Relaxed structures: CsBiF6

Biaxial strain was applied to CsBiF6 in the (0001) plane. Positive strain is tensile. The atoms and the rest of the lattice relaxed, so that the only stress is the imposed one.

CsBiF6 (R-3), -1% biaxial strain in the (0001) plane, relaxed in PBE (VASP):
{"group": "R-3", "cell": {"a": 8.165, "c": 8.501}, "sites": [["Bi", "3a", 0, 0, 0], ["Cs", "3b", 0, 0, 0.5], ["F", "18f", 0.0615, 0.8369, 0.1425]]}

CsBiF6 (R-3), -0.5% biaxial strain in the (0001) plane, relaxed in PBE (VASP):
{"group": "R-3", "cell": {"a": 8.206, "c": 8.489}, "sites": [["Bi", "3a", 0, 0, 0], ["Cs", "3b", 0, 0, 0.5], ["F", "18f", 0.0651, 0.8407, 0.1427]]}

CsBiF6 (R-3), +0.5% biaxial strain in the (0001) plane, relaxed in PBE (VASP):
{"group": "R-3", "cell": {"a": 8.289, "c": 8.451}, "sites": [["Bi", "3a", 0, 0, 0], ["Cs", "3b", 0, 0, 0.5], ["F", "18f", 0.0676, 0.8445, 0.1434]]}

CsBiF6 (R-3), +1% biaxial strain in the (0001) plane, relaxed in PBE (VASP) (doubtful):
{"group": "R-3", "cell": {"a": 8.33, "c": 8.439}, "sites": [["Bi", "3a", 0, 0, 0], ["Cs", "3b", 0, 0, 0.5], ["F", "18f", 0.0706, 0.8479, 0.1435]]}

CsBiF6 (R-3), +1% biaxial strain in the (0001) plane, other dimensions held, relaxed in PBE (VASP):
{"group": "R-3", "cell": {"a": 8.33, "c": 8.469}, "sites": [["Bi", "3a", 0, 0, 0], ["Cs", "3b", 0, 0, 0.5], ["F", "18f", 0.071, 0.8482, 0.143]]}
